Relaxed structures: AuAl2

In AuAl2, one Au atom in 16 was replaced by Sn or Pb. All runs used one cell of 48 atoms, in which the atoms and the lattice relaxed.

AuAl2 (Fm-3m), relaxed in r2SCAN+rVV10:
{"group": "Fm-3m", "cell": {"a": 5.999}, "sites": [["Al", "8c", 0.25, 0.25, 0.25], ["Au", "4a", 0, 0, 0]]}

Sn substituting for Au in AuAl2 (Fm-3m), 1 in 16, relaxed in r2SCAN:
{"group": "Im-3m", "cell": {"a": 12.075}, "sites": [["Al", "16f", 0.1339, 0.1339, 0.1339], ["Al", "48k", 0.1238, 0.3756, 0.3756], ["Au", "6b", 0, 0, 0.5], ["Au", "24h", 0, 0.2507, 0.2507], ["Sn", "2a", 0, 0, 0]]}

Sn substituting for Au in AuAl2 (Fm-3m), 1 in 16, relaxed in PBEsol:
{"group": "Im-3m", "cell": {"a": 12.061}, "sites": [["Al", "16f", 0.1337, 0.1337, 0.1337], ["Al", "48k", 0.1239, 0.3756, 0.3756], ["Au", "6b", 0, 0, 0.5], ["Au", "24h", 0, 0.2508, 0.2508], ["Sn", "2a", 0, 0, 0]]}

Sn substituting for Au in AuAl2 (Fm-3m), 1 in 16, relaxed in r2SCAN+rVV10:
{"group": "Im-3m", "cell": {"a": 12.052}, "sites": [["Al", "16f", 0.1338, 0.1338, 0.1338], ["Al", "48k", 0.1238, 0.3755, 0.3755], ["Au", "6b", 0, 0, 0.5], ["Au", "24h", 0, 0.2507, 0.2507], ["Sn", "2a", 0, 0, 0]]}

Sn substituting for Au in AuAl2 (Fm-3m), 1 in 16, relaxed in HSE06:
{"group": "Im-3m", "cell": {"a": 12.087}, "sites": [["Al", "16f", 0.1339, 0.1339, 0.1339], ["Al", "48k", 0.1238, 0.3756, 0.3756], ["Au", "6b", 0, 0, 0.5], ["Au", "24h", 0, 0.2507, 0.2507], ["Sn", "2a", 0, 0, 0]]}

Sn substituting for Au in AuAl2 (Fm-3m), 1 in 16, relaxed in HISS:
{"group": "Im-3m", "cell": {"a": 12.057}, "sites": [["Al", "16f", 0.1339, 0.1339, 0.1339], ["Al", "48k", 0.1238, 0.3756, 0.3756], ["Au", "6b", 0, 0, 0.5], ["Au", "24h", 0, 0.2506, 0.2506], ["Sn", "2a", 0, 0, 0]]}

Pb substituting for Au in AuAl2 (Fm-3m), 1 in 16, relaxed in r2SCAN:
{"group": "Im-3m", "cell": {"a": 12.09}, "sites": [["Al", "16f", 0.1358, 0.1358, 0.1358], ["Al", "48k", 0.1237, 0.3757, 0.3757], ["Au", "6b", 0, 0, 0.5], ["Au", "24h", 0, 0.251, 0.251], ["Pb", "2a", 0, 0, 0]]}

Pb substituting for Au in AuAl2 (Fm-3m), 1 in 16, relaxed in PBEsol:
{"group": "Im-3m", "cell": {"a": 12.076}, "sites": [["Al", "16f", 0.1357, 0.1357, 0.1357], ["Al", "48k", 0.1237, 0.3757, 0.3757], ["Au", "6b", 0, 0, 0.5], ["Au", "24h", 0, 0.2511, 0.2511], ["Pb", "2a", 0, 0, 0]]}

Pb substituting for Au in AuAl2 (Fm-3m), 1 in 16, relaxed in r2SCAN+rVV10:
{"group": "Im-3m", "cell": {"a": 12.067}, "sites": [["Al", "16f", 0.1356, 0.1356, 0.1356], ["Al", "48k", 0.1237, 0.3757, 0.3757], ["Au", "6b", 0, 0, 0.5], ["Au", "24h", 0, 0.251, 0.251], ["Pb", "2a", 0, 0, 0]]}

Pb substituting for Au in AuAl2 (Fm-3m), 1 in 16, relaxed in HSE06:
{"group": "Im-3m", "cell": {"a": 12.101}, "sites": [["Al", "16f", 0.1358, 0.1358, 0.1358], ["Al", "48k", 0.1237, 0.3757, 0.3757], ["Au", "6b", 0, 0, 0.5], ["Au", "24h", 0, 0.251, 0.251], ["Pb", "2a", 0, 0, 0]]}

Pb substituting for Au in AuAl2 (Fm-3m), 1 in 16, relaxed in HISS:
{"group": "Im-3m", "cell": {"a": 12.07}, "sites": [["Al", "16f", 0.1357, 0.1357, 0.1357], ["Al", "48k", 0.1237, 0.3757, 0.3757], ["Au", "6b", 0, 0, 0.5], ["Au", "24h", 0, 0.2509, 0.2509], ["Pb", "2a", 0, 0, 0]]}
